Relaxed structures: TaNbO5

In TaNbO5, every Nb atom was replaced by V or Sb. Each began in the structure of TaNbO5, and the atoms and the lattice relaxed within its symmetry.

TaVO5 (Cm), relaxed in PBE (GPAW):
{"group": "Cm", "cell": {"a": 12.479, "b": 3.777, "c": 3.973, "beta": 90.68}, "sites": [["O", "2a", 0.1431, 0, 0.5168], ["O", "2a", 0.1893, 0.5, 0.0057], ["O", "2a", 0.3196, 0, 0.9978], ["O", "2a", 0.3506, 0.5, 0.511], ["O", "2a", 0.4922, 0.5, 0.0025], ["Ta", "2a", 0.1498, 0, 0.0526], ["V", "2a", 0.3552, 0.5, 0.9137]]}

TaVO5 (P1), held on the lattice of TaNbO5, relaxed in PBE (GPAW):
7
Lattice="-6.5035 -1.9288 -0.0172 -6.5037 1.9296 -0.0172 0.0483 -0.0001 -3.9609" pbc="T T T"
O -8.855 0.001 -3.97
O -4.023 0 -3.957
O -0.065 0 -3.956
Ta -10.958 0.001 -3.858
O -11.147 0.001 -1.989
O -1.914 0 -1.893
V -1.817 0 -0.285
